Relaxed structures: Al2Te3

The amount of Mg in Al2Te3 was varied, by putting it in place of one Al atom (site 2 of 2) in cells of 40 and 10 atoms. In each cell the atoms and the lattice relaxed.

Al2Te3 (R3), relaxed in PBE+D3(BJ) (GPAW):
{"group": "R3", "cell": {"a": 7.17, "c": 20.691}, "sites": [["Al", "3a", 0, 0, 0.6443], ["Al", "9b", 0.0031, 0.3449, 0.8433], ["Te", "3a", 0, 0, 0.1132], ["Te", "3a", 0, 0, 0.4501], ["Te", "3a", 0, 0, 0.7851], ["Te", "9b", 0.0019, 0.3595, 0.6314]]}

Mg substituting for Al (site 2 of 2) in Al2Te3 (R3), 6.25% Mg, relaxed in PBE+D3(BJ) (GPAW):
{"group": "R3", "cell": {"a": 14.267, "c": 20.841}, "sites": [["Al", "9b", 0.0028, 0.3297, 0.1569], ["Al", "9b", 0.0029, 0.8321, 0.1556], ["Al", "9b", 0.0036, 0.8382, 0.8233], ["Al", "9b", 0.1647, 0.334, 0.6879], ["Al", "9b", 0.1698, 0.6737, 0.1562], ["Mg", "3a", 0, 0, 0.3603], ["Te", "3a", 0, 0, 0.2135], ["Te", "3a", 0, 0, 0.5485], ["Te", "3a", 0, 0, 0.8861], ["Te", "9b", 0, 0.4995, 0.2155], ["Te", "9b", 0.0014, 0.8106, 0.3711], ["Te", "9b", 0.0018, 0.501, 0.8876], ["Te", "9b", 0.0111, 0.8492, 0.0344], ["Te", "9b", 0.0165, 0.3499, 0.036], ["Te", "9b", 0.1612, 0.1512, 0.7021], ["Te", "9b", 0.1668, 0.8322, 0.8818]]}

Mg substituting for Al (site 2 of 2) in Al2Te3 (R3), 25% Mg, relaxed in PBE+D3(BJ) (GPAW):
10
Lattice="3.5273 -6.1094 0 -3.5273 -6.1094 0 0 4.0729 -7.0976" pbc="T T T"
Mg 0 -4.073 -6.561
Te -1.37 -1.689 -6.295
Te 2.148 -0.342 -6.295
Te -0.778 2.031 -6.295
Al -1.248 -6.128 -3.793
Al 2.404 -4.126 -3.793
Al -1.156 -1.964 -3.793
Te 0 -4.073 -2.622
Te 0 -8.146 -2.512
Te 0 0 -2.403
